Relaxed structures: YRh2B2C

Hydrostatic pressure was applied to YRh2B2C. The atoms and the lattice relaxed at each pressure.

YRh2B2C (I4/mmm), relaxed in LDA (VASP):
{"group": "I4/mmm", "cell": {"a": 3.723, "c": 10.253}, "sites": [["B", "4e", 0, 0, 0.3551], ["C", "2b", 0, 0, 0.5], ["Rh", "4d", 0, 0.5, 0.25], ["Y", "2a", 0, 0, 0]]}

YRh2B2C (I4/mmm), relaxed in TM (VASP):
{"group": "I4/mmm", "cell": {"a": 3.767, "c": 10.281}, "sites": [["B", "4e", 0, 0, 0.355], ["C", "2b", 0, 0, 0.5], ["Rh", "4d", 0, 0.5, 0.25], ["Y", "2a", 0, 0, 0]]}

YRh2B2C (I4/mmm), relaxed in HSE06 (our DFT code):
{"group": "I4/mmm", "cell": {"a": 3.775, "c": 10.19}, "sites": [["B", "4e", 0, 0, 0.3536], ["C", "2b", 0, 0, 0.5], ["Rh", "4d", 0, 0.5, 0.25], ["Y", "2a", 0, 0, 0]]}

YRh2B2C (I4/mmm), relaxed in HSE12 (our DFT code):
{"group": "I4/mmm", "cell": {"a": 3.774, "c": 10.153}, "sites": [["B", "4e", 0, 0, 0.3533], ["C", "2b", 0, 0, 0.5], ["Rh", "4d", 0, 0.5, 0.25], ["Y", "2a", 0, 0, 0]]}

YRh2B2C (I4/mmm), relaxed in optB88-vdW (CP2K):
{"group": "I4/mmm", "cell": {"a": 3.803, "c": 10.332}, "sites": [["B", "4e", 0, 0, 0.356], ["C", "2b", 0, 0, 0.5], ["Rh", "4d", 0, 0.5, 0.25], ["Y", "2a", 0, 0, 0]]}

YRh2B2C (I4/mmm), at 5 GPa, relaxed in r2SCAN (our DFT code):
{"group": "I4/mmm", "cell": {"a": 3.74, "c": 10.271}, "sites": [["B", "4e", 0, 0, 0.3553], ["C", "2b", 0, 0, 0.5], ["Rh", "4d", 0, 0.5, 0.25], ["Y", "2a", 0, 0, 0]]}

YRh2B2C (I4/mmm), at 5 GPa, relaxed in PBEsol (our DFT code):
{"group": "I4/mmm", "cell": {"a": 3.719, "c": 10.224}, "sites": [["B", "4e", 0, 0, 0.3545], ["C", "2b", 0, 0, 0.5], ["Rh", "4d", 0, 0.5, 0.25], ["Y", "2a", 0, 0, 0]]}

YRh2B2C (I4/mmm), at 5 GPa, relaxed in TM (VASP):
{"group": "I4/mmm", "cell": {"a": 3.739, "c": 10.207}, "sites": [["B", "4e", 0, 0, 0.3547], ["C", "2b", 0, 0, 0.5], ["Rh", "4d", 0, 0.5, 0.25], ["Y", "2a", 0, 0, 0]]}

YRh2B2C (I4/mmm), at 5 GPa, relaxed in r2SCAN+SOC (our DFT code):
{"group": "I4/mmm", "cell": {"a": 3.738, "c": 10.283}, "sites": [["B", "4e", 0, 0, 0.3555], ["C", "2b", 0, 0, 0.5], ["Rh", "4d", 0, 0.5, 0.25], ["Y", "2a", 0, 0, 0]]}

YRh2B2C (I4/mmm), at 5 GPa, relaxed in HSE06 (our DFT code):
{"group": "I4/mmm", "cell": {"a": 3.747, "c": 10.117}, "sites": [["B", "4e", 0, 0, 0.3534], ["C", "2b", 0, 0, 0.5], ["Rh", "4d", 0, 0.5, 0.25], ["Y", "2a", 0, 0, 0]]}

YRh2B2C (I4/mmm), at 10 GPa, relaxed in r2SCAN (our DFT code):
{"group": "I4/mmm", "cell": {"a": 3.715, "c": 10.2}, "sites": [["B", "4e", 0, 0, 0.3551], ["C", "2b", 0, 0, 0.5], ["Rh", "4d", 0, 0.5, 0.25], ["Y", "2a", 0, 0, 0]]}

YRh2B2C (I4/mmm), at 10 GPa, relaxed in PBEsol (our DFT code):
{"group": "I4/mmm", "cell": {"a": 3.694, "c": 10.155}, "sites": [["B", "4e", 0, 0, 0.3544], ["C", "2b", 0, 0, 0.5], ["Rh", "4d", 0, 0.5, 0.25], ["Y", "2a", 0, 0, 0]]}

YRh2B2C (I4/mmm), at 10 GPa, relaxed in TM (VASP):
{"group": "I4/mmm", "cell": {"a": 3.714, "c": 10.138}, "sites": [["B", "4e", 0, 0, 0.3545], ["C", "2b", 0, 0, 0.5], ["Rh", "4d", 0, 0.5, 0.25], ["Y", "2a", 0, 0, 0]]}

YRh2B2C (I4/mmm), at 10 GPa, relaxed in r2SCAN+SOC (our DFT code):
{"group": "I4/mmm", "cell": {"a": 3.713, "c": 10.212}, "sites": [["B", "4e", 0, 0, 0.3553], ["C", "2b", 0, 0, 0.5], ["Rh", "4d", 0, 0.5, 0.25], ["Y", "2a", 0, 0, 0]]}

YRh2B2C (I4/mmm), at 10 GPa, relaxed in HSE06 (our DFT code):
{"group": "I4/mmm", "cell": {"a": 3.722, "c": 10.049}, "sites": [["B", "4e", 0, 0, 0.3532], ["C", "2b", 0, 0, 0.5], ["Rh", "4d", 0, 0.5, 0.25], ["Y", "2a", 0, 0, 0]]}

YRh2B2C (I4/mmm), at 20 GPa, relaxed in r2SCAN (our DFT code):
{"group": "I4/mmm", "cell": {"a": 3.672, "c": 10.071}, "sites": [["B", "4e", 0, 0, 0.3547], ["C", "2b", 0, 0, 0.5], ["Rh", "4d", 0, 0.5, 0.25], ["Y", "2a", 0, 0, 0]]}

YRh2B2C (I4/mmm), at 20 GPa, relaxed in PBEsol (our DFT code):
{"group": "I4/mmm", "cell": {"a": 3.652, "c": 10.029}, "sites": [["B", "4e", 0, 0, 0.3541], ["C", "2b", 0, 0, 0.5], ["Rh", "4d", 0, 0.5, 0.25], ["Y", "2a", 0, 0, 0]]}

YRh2B2C (I4/mmm), at 20 GPa, relaxed in LDA (VASP):
{"group": "I4/mmm", "cell": {"a": 3.633, "c": 10.002}, "sites": [["B", "4e", 0, 0, 0.3546], ["C", "2b", 0, 0, 0.5], ["Rh", "4d", 0, 0.5, 0.25], ["Y", "2a", 0, 0, 0]]}

YRh2B2C (I4/mmm), at 20 GPa, relaxed in TM (VASP):
{"group": "I4/mmm", "cell": {"a": 3.671, "c": 10.013}, "sites": [["B", "4e", 0, 0, 0.3542], ["C", "2b", 0, 0, 0.5], ["Rh", "4d", 0, 0.5, 0.25], ["Y", "2a", 0, 0, 0]]}

YRh2B2C (I4/mmm), at 20 GPa, relaxed in r2SCAN+SOC (our DFT code):
{"group": "I4/mmm", "cell": {"a": 3.67, "c": 10.083}, "sites": [["B", "4e", 0, 0, 0.3549], ["C", "2b", 0, 0, 0.5], ["Rh", "4d", 0, 0.5, 0.25], ["Y", "2a", 0, 0, 0]]}

YRh2B2C (I4/mmm), at 20 GPa, relaxed in HSE06 (our DFT code):
{"group": "I4/mmm", "cell": {"a": 3.679, "c": 9.925}, "sites": [["B", "4e", 0, 0, 0.3528], ["C", "2b", 0, 0, 0.5], ["Rh", "4d", 0, 0.5, 0.25], ["Y", "2a", 0, 0, 0]]}

YRh2B2C (I4/mmm), at 20 GPa, relaxed in HSE12 (our DFT code):
{"group": "I4/mmm", "cell": {"a": 3.68, "c": 9.89}, "sites": [["B", "4e", 0, 0, 0.3524], ["C", "2b", 0, 0, 0.5], ["Rh", "4d", 0, 0.5, 0.25], ["Y", "2a", 0, 0, 0]]}

YRh2B2C (I4/mmm), at 20 GPa, relaxed in optB88-vdW (CP2K):
{"group": "I4/mmm", "cell": {"a": 3.699, "c": 10.054}, "sites": [["B", "4e", 0, 0, 0.3552], ["C", "2b", 0, 0, 0.5], ["Rh", "4d", 0, 0.5, 0.25], ["Y", "2a", 0, 0, 0]]}
